Relaxed structures: Bi4Si3O12

In Bi4Si3O12, one Bi atom in 8 was replaced by Pt or Au. All runs used one cell of 38 atoms, in which the atoms and the lattice relaxed.

Pt substituting for Bi in Bi4Si3O12 (I-43d), 1 in 8, spin-polarized, relaxed in HSE06:
38
Lattice="-5.0841 5.2891 5.2041 5.0286 -5.1155 4.9745 5.1551 5.1845 -5.0312" pbc="T T T"
Si 3.941 5.177 -2.522
O 4.925 3.95 -2.063
O 3.072 5.711 -1.251
Bi 0.981 6.09 -0.77
O 1.047 2.133 -0.337
O 1.394 8.182 -0.284
O 6.368 3.341 0.303
O 3.946 2.08 0.386
Si 5.168 2.713 1.233
O 8.05 -0.562 1.269
O 2.214 5.822 1.381
O 2.071 -0.599 1.556
Bi 1.626 1.819 1.715
O -0.421 1.266 1.874
O 0.431 3.938 1.887
O 5.903 1.567 2.115
O 4.621 3.932 2.164
Si 1.303 5.169 2.564
O 5.548 -1.221 2.802
O 0.357 6.256 3.281
Pt 1.673 -1.349 3.472
Bi -1.61 6.958 3.529
Si 4.916 -2.458 3.637
O 2.202 4.471 3.727
O 1.667 0.765 3.954
O -2.226 5.021 4.197
Bi 4.291 4.373 4.267
O 3.587 -1.772 4.393
O 3.783 2.29 4.485
Si 2.515 1.499 5.129
Si -2.569 3.934 5.351
O -1.227 3.067 5.618
O 1.447 2.424 5.923
Bi -0.822 0.982 5.965
Bi 0.876 4.483 5.954
O 3.118 0.478 6.249
Bi 3.283 -1.606 6.587
O -0.702 1.533 8.033

Pt substituting for Bi in Bi4Si3O12 (I-43d), 1 in 8, spin-polarized, relaxed in PBEsol:
38
Lattice="-5.0455 5.2456 5.1569 4.9937 -5.0792 4.9385 5.1132 5.1449 -4.9914" pbc="T T T"
Si 3.925 5.135 -2.52
O 4.919 3.881 -2.122
O 3.066 5.626 -1.215
Bi 0.927 5.973 -0.723
O 1.115 2.136 -0.352
O 1.335 8.105 -0.236
O 6.33 3.272 0.284
O 3.871 2.013 0.412
O 8.001 -0.577 1.226
Si 5.121 2.665 1.224
O 2.196 5.797 1.365
O 2.118 -0.546 1.549
Bi 1.671 1.852 1.734
O -0.43 1.293 1.824
O 0.41 3.922 1.849
O 5.897 1.529 2.103
O 4.591 3.919 2.13
Si 1.286 5.147 2.557
O 5.499 -1.174 2.784
O 0.354 6.222 3.325
Pt 1.702 -1.358 3.435
Bi -1.653 6.945 3.444
Si 4.89 -2.434 3.623
O 2.17 4.393 3.71
O 1.541 0.749 3.966
O -2.275 4.959 4.062
Bi 4.293 4.363 4.265
O 3.573 -1.735 4.395
O 3.744 2.228 4.366
Si 2.485 1.482 5.095
Si -2.553 3.908 5.285
O -1.177 3.06 5.502
Bi -0.762 0.946 5.881
O 1.433 2.412 5.926
Bi 0.832 4.504 5.854
O 3.123 0.488 6.23
Bi 3.228 -1.632 6.631
O -0.698 1.492 7.993

Pt substituting for Bi in Bi4Si3O12 (I-43d), 1 in 8, spin-polarized, relaxed in r2SCAN:
38
Lattice="-5.0654 5.2563 5.1799 5.0117 -5.0915 4.9607 5.1331 5.1571 -5.0156" pbc="T T T"
Si 3.925 5.151 -2.524
O 4.907 3.909 -2.091
O 3.057 5.665 -1.244
Bi 0.94 6.015 -0.741
O 1.077 2.12 -0.342
O 1.374 8.127 -0.285
O 6.338 3.305 0.306
O 3.91 2.05 0.385
Si 5.136 2.679 1.234
O 8.014 -0.558 1.253
O 2.214 5.789 1.367
O 2.094 -0.577 1.534
Bi 1.661 1.829 1.73
O -0.415 1.27 1.86
O 0.418 3.933 1.891
O 5.87 1.53 2.113
O 4.593 3.904 2.159
Si 1.3 5.164 2.561
O 5.52 -1.211 2.794
O 0.364 6.268 3.269
Pt 1.684 -1.376 3.453
Bi -1.636 6.954 3.472
Si 4.904 -2.454 3.636
O 2.19 4.457 3.727
O 1.624 0.75 3.954
O -2.223 4.974 4.121
Bi 4.295 4.376 4.276
O 3.587 -1.777 4.412
O 3.761 2.267 4.444
Si 2.502 1.486 5.113
Si -2.554 3.906 5.304
O -1.206 3.04 5.556
Bi -0.784 0.943 5.914
O 1.439 2.412 5.916
Bi 0.84 4.485 5.906
O 3.118 0.476 6.236
Bi 3.258 -1.621 6.634
O -0.695 1.504 8.005

Au substituting for Bi in Bi4Si3O12 (I-43d), 1 in 8, relaxed in HSE06:
38
Lattice="-5.0367 5.3571 5.2294 4.9756 -5.1144 4.9252 5.1689 5.2457 -4.9872" pbc="T T T"
Si 3.97 5.264 -2.484
O 4.938 3.988 -2.085
O 3.125 5.757 -1.182
Bi 1.02 6.167 -0.702
O 1.063 2.216 -0.331
O 1.446 8.259 -0.209
O 6.328 3.453 0.324
O 3.961 2.113 0.401
O 8.012 -0.444 1.259
Si 5.147 2.778 1.259
O 2.241 5.902 1.434
O 2.109 -0.693 1.6
Bi 1.603 1.913 1.815
O -0.417 1.293 1.862
O 0.465 3.974 1.909
O 5.925 1.663 2.137
O 4.601 3.999 2.188
Si 1.317 5.228 2.599
O 5.413 -1.123 2.795
O 0.32 6.268 3.302
Au 1.648 -1.428 3.437
Si 4.87 -2.429 3.593
Bi -1.636 7.024 3.606
O 2.213 4.528 3.762
O 1.503 1.152 3.978
Bi 4.304 4.46 4.302
O -2.272 5.102 4.27
O 3.503 -1.802 4.361
O 3.808 2.391 4.561
Si 2.467 1.665 5.151
Si -2.535 3.952 5.382
O -1.166 3.101 5.547
Bi -0.788 1.024 5.96
Bi 0.889 4.592 5.992
O 1.551 2.579 6.139
O 3.038 0.51 6.17
Bi 3.227 -1.539 6.555
O -0.694 1.626 8.016

Au substituting for Bi in Bi4Si3O12 (I-43d), 1 in 8, relaxed in PBEsol:
38
Lattice="-5.0018 5.3032 5.1816 4.9394 -5.0659 4.8816 5.1343 5.197 -4.9448" pbc="T T T"
Si 3.96 5.219 -2.486
O 4.94 3.914 -2.174
O 3.132 5.66 -1.145
Bi 0.971 6.043 -0.659
O 1.139 2.205 -0.347
O 1.397 8.17 -0.164
O 6.26 3.46 0.315
O 3.895 2.023 0.427
O 7.961 -0.441 1.205
Si 5.099 2.729 1.246
O 2.226 5.857 1.415
O 2.165 -0.612 1.566
O -0.422 1.322 1.809
Bi 1.651 1.926 1.822
O 0.431 3.958 1.867
O 5.942 1.633 2.11
O 4.545 3.97 2.158
Si 1.299 5.193 2.589
O 5.345 -1.07 2.78
Au 1.676 -1.413 3.392
O 0.335 6.233 3.352
Bi -1.668 6.998 3.507
Si 4.843 -2.406 3.579
O 2.175 4.426 3.741
O 1.401 1.122 3.989
O -2.309 5.019 4.105
Bi 4.297 4.445 4.299
O 3.489 -1.783 4.378
O 3.773 2.322 4.458
Si 2.432 1.642 5.124
Si -2.512 3.922 5.299
O -1.117 3.088 5.429
Bi -0.727 0.976 5.871
Bi 0.835 4.598 5.891
O 1.537 2.563 6.142
O 3.035 0.524 6.176
Bi 3.168 -1.561 6.608
O -0.693 1.575 7.976

Au substituting for Bi in Bi4Si3O12 (I-43d), 1 in 8, relaxed in r2SCAN:
38
Lattice="-5.0214 5.3188 5.2069 4.96 -5.0826 4.9084 5.1512 5.211 -4.9707" pbc="T T T"
Si 3.959 5.231 -2.488
O 4.928 3.94 -2.128
O 3.121 5.705 -1.174
Bi 0.984 6.087 -0.676
O 1.1 2.198 -0.341
O 1.428 8.196 -0.205
O 6.294 3.446 0.333
O 3.933 2.08 0.399
Bi 5.869 -0.731 0.737
O 7.977 -0.441 1.242
Si 5.119 2.746 1.258
O 2.24 5.862 1.421
O 2.14 -0.655 1.569
O -0.409 1.293 1.838
Bi 1.638 1.91 1.818
O 0.448 3.962 1.905
O 5.906 1.628 2.129
O 4.57 3.965 2.187
Si 1.312 5.211 2.594
O 5.375 -1.108 2.787
O 0.33 6.265 3.298
Au 1.666 -1.433 3.418
Bi -1.653 7.015 3.546
Si 4.859 -2.422 3.594
O 2.198 4.496 3.757
O 1.469 1.124 3.98
O -2.27 5.051 4.186
Bi 4.302 4.457 4.313
O 3.511 -1.808 4.394
O 3.787 2.362 4.531
Si 2.449 1.646 5.141
Si -2.519 3.924 5.33
O -1.146 3.076 5.484
Bi -0.752 0.985 5.914
O 1.532 2.562 6.127
O 3.029 0.508 6.174
Bi 3.202 -1.552 6.608
O -0.695 1.597 7.994
